Computed properties of TaNbSn2Se6Te2 (P3m1)

This crystal was derived from TaPtSe3Te (P3m1; itself made from PtSe2 by substitution) by making a 2 + 2 superlattice of Ta and Nb (0001) planes (on the ordered crystal's own axes), then replacing Pt by Sn.

The DFT code relaxed the cell in r2SCAN+rVV10, with the DFT code's soft PAW datasets, plane waves to 500 eV, Gaussian smearing of 0.1 eV. That geometry also served for the hybrid HSE06. A copy was also relaxed with rVV10.

Computing times, on virtual CPUs of a shared AMD EPYC server
Method | k-points | One run
r2SCAN+rVV10 | 10×10×1 | 2 min on 4 CPUs
rVV10 | 10×10×1 | 2.3 min on 2 CPUs
HSE06 | 10×10×1 | 2.8 min on 16 CPUs
One run is the wall time to compute the 24-atom cell from scratch, at fixed geometry with those k-points, plus any analysis of its bands, orbitals and charges, which differs between methods.

HSE06 tends to make a metal's bands too wide and its moments too large, so a GGA is often nearer to measurement. The density of states is a broadened average over interpolated bands, and can be 20% or more from the value at the Fermi level itself.

The crystal is trigonal (P3m1). Its primitive cell in extended XYZ format, in Å:
24
Lattice="3.7178 0 0 -1.8589 3.2197 0 0 0 51.0122" pbc="T T T"
Se 1.859 1.073 4.862
Se 1.859 1.073 17.595
Se 1.859 1.073 30.333
Se 1.859 1.073 43.104
Se 1.859 1.073 11.047
Se 1.859 1.073 23.778
Se 1.859 1.073 36.568
Se 1.859 1.073 49.344
Se 0 2.146 8.093
Se 0 2.146 20.826
Se 0 2.146 33.563
Se 0 2.146 46.336
Te 0 2.146 1.65
Te 0 2.146 14.398
Te 0 2.146 27.13
Te 0 2.146 39.886
Nb 0 0 12.558
Nb 0 0 25.29
Ta 0 0 38.069
Ta 0 0 50.846
Sn 0 0 6.484
Sn 0 0 19.216
Sn 0 0 31.952
Sn 0 0 44.725

Method | Formation energy (eV/atom) | Volume per atom (Å³) | Density of states within 0.4 eV of E_F (states/eV per atom)
r2SCAN+rVV10 | −0.543 | 25.44 | 0.36
HSE06 | n/a | n/a | 0.31
rVV10 | −0.385 | 26.23 | 0.42

It has no band gap in r2SCAN+rVV10, and the states at the Fermi level are mainly Nb d and Ta d. It has none in HSE06 either.